Relaxed structures: MoSeTe

In a sheet of MoSeTe, every Mo atom was replaced by Ti or W. Each began in the structure of MoSeTe, and the atoms and the in-plane lattice relaxed within its symmetry.

A sheet of TiSeTe, relaxed in PBE (VASP):
6
Lattice="3.6067 0 0 0 6.2626 0 0 0 16.6196" pbc="T T F"
Te 0 4.261 6.506
Se 1.803 1.15 6.694
Ti 0 2.12 8.31
Ti 1.803 5.394 8.31
Se 1.803 1.15 9.926
Te 0 4.261 10.114

A sheet of TiSeTe, held on the lattice of MoSeTe, relaxed in PBE (VASP):
6
Lattice="3.4378 0 0 0 5.9388 0 0 0 16.6706" pbc="T T F"
Te 0 4.031 6.417
Se 1.719 1.079 6.686
Ti 0 2.046 8.335
Ti 1.719 5.123 8.335
Se 1.719 1.079 9.984
Te 0 4.031 10.254
